Relaxed structures: Sn4Ge2SeTe5

In Sn4Ge2SeTe5, one Sn atom in 12 (site 1 of 4) was replaced by Ag or In. All runs used one cell of 36 atoms, in which the atoms and the lattice relaxed.

Ag substituting for Sn (site 1 of 4) in Sn4Ge2SeTe5 (P3m1), 1 in 12, relaxed in PBE (GPAW):
{"group": "P31m", "cell": {"a": 7.531, "c": 21.899}, "sites": [["Ag", "1a", 0, 0, 0.4209], ["Ge", "3c", 0, 0.6621, 0.2513], ["Ge", "3c", 0, 0.6748, 0.754], ["Se", "1a", 0, 0, 0.1666], ["Se", "2b", "1/3", "2/3", 0.1672], ["Sn", "1a", 0, 0, 0.9203], ["Sn", "2b", "1/3", "2/3", 0.416], ["Sn", "2b", "1/3", "2/3", 0.9222], ["Sn", "3c", 0, 0.3328, 0.1011], ["Sn", "3c", 0, 0.3374, 0.5867], ["Te", "1a", 0, 0, 0.6692], ["Te", "2b", "1/3", "2/3", 0.6673], ["Te", "3c", 0, 0.3255, 0.3185], ["Te", "3c", 0, 0.3338, 0.8229], ["Te", "3c", 0, 0.6663, 0.0006], ["Te", "3c", 0, 0.6705, 0.4909]]}

In substituting for Sn (site 1 of 4) in Sn4Ge2SeTe5 (P3m1), 1 in 12, spin-polarized, relaxed in PBE (GPAW):
{"group": "P31m", "cell": {"a": 7.554, "c": 22.122}, "sites": [["Ge", "3c", 0, 0.6635, 0.249], ["Ge", "3c", 0, 0.6671, 0.7565], ["In", "1a", 0, 0, 0.4129], ["Se", "1a", 0, 0, 0.1646], ["Se", "2b", "1/3", "2/3", 0.1659], ["Sn", "1a", 0, 0, 0.9223], ["Sn", "2b", "1/3", "2/3", 0.4161], ["Sn", "2b", "1/3", "2/3", 0.9229], ["Sn", "3c", 0, 0.3337, 0.1007], ["Sn", "3c", 0, 0.3347, 0.5903], ["Te", "1a", 0, 0, 0.6695], ["Te", "2b", "1/3", "2/3", 0.6691], ["Te", "3c", 0, 0.3309, 0.3148], ["Te", "3c", 0, 0.333, 0.823], ["Te", "3c", 0, 0.6647, 0.4932], ["Te", "3c", 0, 0.6673, 0.0001]]}
